Relaxed structures: PtO

In PtO, one Pt atom in 16 was replaced by Fe, Cu or Au. All runs used one cell of 32 atoms, in which the atoms and the lattice relaxed.

Cu substituting for Pt in PtO (P42/mmc), 1 in 16, relaxed in r2SCAN (VASP):
{"group": "Fmmm", "cell": {"a": 10.639, "b": 12.405, "c": 12.453}, "sites": [["Cu", "4a", 0, 0, 0], ["O", "16o", 0.1249, 0.1255, 0.5], ["O", "16o", 0.125, 0.124, 0], ["O", "32p", 0.125, 0.1249, 0.2489], ["Pt", "4b", 0, 0, 0.5], ["Pt", "8c", 0, 0.25, 0.25], ["Pt", "8h", 0, 0.2477, 0], ["Pt", "8i", 0, 0, 0.2472], ["Pt", "32p", 0.2499, 0.1257, 0.1244]]}

Cu substituting for Pt in PtO (P42/mmc), 1 in 16, relaxed in PBEsol (VASP):
{"group": "Fmmm", "cell": {"a": 10.598, "b": 12.295, "c": 12.361}, "sites": [["Cu", "4a", 0, 0, 0], ["O", "16o", 0.125, 0.124, 0], ["O", "16o", 0.125, 0.1255, 0.5], ["O", "32p", 0.1251, 0.125, 0.249], ["Pt", "4b", 0, 0, 0.5], ["Pt", "8c", 0, 0.25, 0.25], ["Pt", "8h", 0, 0.2478, 0], ["Pt", "8i", 0, 0, 0.2479], ["Pt", "32p", 0.2499, 0.1258, 0.1245]]}

Au substituting for Pt in PtO (P42/mmc), 1 in 16, spin-polarized, relaxed in r2SCAN (VASP) (doubtful):
{"group": "Fmmm", "cell": {"a": 10.643, "b": 12.419, "c": 12.689}, "sites": [["Au", "4b", 0, 0, 0.5], ["O", "16n", 0.1247, 0, 0.1236], ["O", "16n", 0.1285, 0, 0.3639], ["O", "32p", 0.1237, 0.2486, 0.3749], ["Pt", "4a", 0, 0, 0], ["Pt", "8c", 0, 0.25, 0.25], ["Pt", "8h", 0, 0.247, 0.5], ["Pt", "8i", 0, 0, 0.2454], ["Pt", "32p", 0.2492, 0.1251, 0.1278]]}

Au substituting for Pt in PtO (P42/mmc), 1 in 16, spin-polarized, relaxed in PBEsol (VASP):
{"group": "Fmmm", "cell": {"a": 10.604, "b": 12.304, "c": 12.597}, "sites": [["Au", "4b", 0, 0, 0.5], ["O", "16n", 0.1247, 0, 0.1237], ["O", "16n", 0.128, 0, 0.3645], ["O", "32p", 0.1236, 0.2487, 0.3748], ["Pt", "4a", 0, 0, 0], ["Pt", "8c", 0, 0.25, 0.25], ["Pt", "8h", 0, 0.2473, 0.5], ["Pt", "8i", 0, 0, 0.2455], ["Pt", "32p", 0.2492, 0.1252, 0.1281]]}
